Crystal record: Hf2Fe3Si (P63/mmc)

The starting structure is Materials Project mp-1223824.

VASP relaxed the atoms and the lattice in PBE, with PBE PAW potentials (Si, Fe_pv, Hf_pv), a 520 eV cutoff, Gaussian smearing of 0.1 eV and 6×6×4 k-points along the computed cell's own vectors. The spins are collinear and spin–orbit coupling is left out, so no moment has an orbital part. An atom's moment is the part within a sphere round it, so the atoms' moments needn't add up to the cell's. In a test, such moments on V to Ni lay typically 0.2 to 0.4 μB from measured ordered moments. In a test, a search of spin orders like the one below ended with antiparallel spins for three in four known antiferromagnets, and with parallel ones for seven in eight ferromagnets.

Computing times, on virtual CPUs of a shared Intel Xeon server
Method | k-points | Work | Runs | Total CPU time
PBE (VASP) | 6×6×4 | 1 cell of 12 atoms, relaxed | 6 | 2.3 h
A total includes any relaxation, mostly from another method's geometry, and further runs for band edges, spin states, other properties or references, whose cells and meshes can differ.

The PBE formation energy is against the pure elements, each relaxed by the same method, and has no fitted corrections. In a test on known compounds, such values lay typically 0.05 eV per atom from measured enthalpies, and over 0.18 in one case of ten. It doesn't show whether the crystal is stable against other compounds.

Net spin moment of the 12-atom cell: PBE gives 7.98 μB
Formation energy: PBE gives −0.578 eV/atom
Volume: PBE gives 14.10 Å³ per atom

In PBE the state given has parallel spins, and no gap or one of under 0.1 eV. Its spins started with sizes of 3 μB on Fe. The crystal was first relaxed from a start with parallel spins, and two other patterns of signs were then tried at that geometry. The first state is the one given. The nearest other had antiparallel spins that cancel, and lay 7 meV per atom of Fe above it. So small a difference leaves the true order open. The relaxation kept the symmetry of the atoms and their starting spins. Any distortions of under 0.02 Å were then averaged out.

The crystal is hexagonal, P63/mmc (No. 194), with a = 4.951 Å, c = 7.968 Å. These and the sites are of the conventional cell, and the computed one has 12 atoms.

Element | Site | Position | Spin moment in PBE (μB)
Si | 2a | 0, 0, 0 | −0.01
Fe | 6h | 0.3403, 0.1701, 1/4 | 1.62
Hf | 4f | 1/3, 2/3, 0.0638 | −0.32